Relaxed structures: SnO2

In SnO2, a fraction x of the Sn atoms was replaced by Si. Every composition used one cell of 12 atoms with 4 of these sites, and the atoms and the lattice relaxed.

SnSiO4 (I41md), unstable to distortion according to a learned potential, relaxed in r2SCAN (VASP):
{"group": "I4_1md", "cell": {"a": 6.371, "c": 5.9}, "sites": [["O", "8b", 0, 0.3079, 0.5284], ["O", "8b", 0, 0.3133, 0.9697], ["Si", "4a", 0, 0, 0.504], ["Sn", "4a", 0, 0, 0.9998]]}
